Relaxed structures: Pd3Te2

The outermost plane of Te on both faces of a (010) film of Pd3Te2 was replaced by S or Se. The film has 20 atoms in its cell. They relaxed, at the in-plane lattice that an earlier step gave it.

A (010) film of Pd3Te2, about 11 Å thick, relaxed in PBEsol:
20
Lattice="5.434 0 0 0 6.4808 0 0 0 21.7611" pbc="T T F"
Te 2.717 1.638 6.471
Te 0 4.843 6.471
Pd 0 0.838 7.133
Pd 2.717 5.643 7.133
Pd 1.358 3.24 8.125
Pd 4.075 3.24 8.125
Pd 2.717 0.994 9.321
Pd 0 5.486 9.321
Te 0 1.629 9.816
Te 2.717 4.852 9.816
Te 2.717 1.612 11.945
Te 0 4.869 11.945
Pd 0 2.246 12.441
Pd 2.717 4.235 12.441
Pd 1.358 0 13.636
Pd 4.075 0 13.636
Pd 2.717 2.402 14.628
Pd 0 4.078 14.628
Te 0 1.603 15.291
Te 2.717 4.878 15.291

A (010) film of Pd3Te2, about 11 Å thick, with S for the outermost Te, relaxed in PBEsol:
20
Lattice="5.434 0 0 0 6.4808 0 0 0 21.8219" pbc="T T F"
S 2.717 1.609 6.958
S 0 4.872 6.958
Pd 0 0.65 7.238
Pd 2.717 5.831 7.238
Pd 1.358 3.24 8.01
Pd 4.075 3.24 8.01
Pd 2.717 1.178 9.415
Pd 0 5.303 9.415
Te 0 1.526 9.786
Te 2.717 4.955 9.786
Te 2.717 1.714 12.035
Te 0 4.766 12.035
Pd 0 2.062 12.407
Pd 2.717 4.418 12.407
Pd 1.358 0 13.812
Pd 4.075 0 13.812
Pd 2.717 2.591 14.584
Pd 0 3.89 14.584
S 0 1.632 14.864
S 2.717 4.849 14.864

A (010) film of Pd3Te2, about 11 Å thick, with Se for the outermost Te, relaxed in PBEsol:
20
Lattice="5.434 0 0 0 6.4808 0 0 0 21.8219" pbc="T T F"
Se 2.717 1.606 6.755
Se 0 4.875 6.755
Pd 0 0.758 7.222
Pd 2.717 5.722 7.222
Pd 1.358 3.24 8.1
Pd 4.075 3.24 8.1
Pd 2.717 1.084 9.395
Pd 0 5.396 9.395
Te 0 1.584 9.815
Te 2.717 4.896 9.815
Te 2.717 1.656 12.007
Te 0 4.825 12.007
Pd 0 2.156 12.427
Pd 2.717 4.325 12.427
Pd 1.358 0 13.722
Pd 4.075 0 13.722
Pd 2.717 2.482 14.6
Pd 0 3.999 14.6
Se 0 1.635 15.067
Se 2.717 4.846 15.067
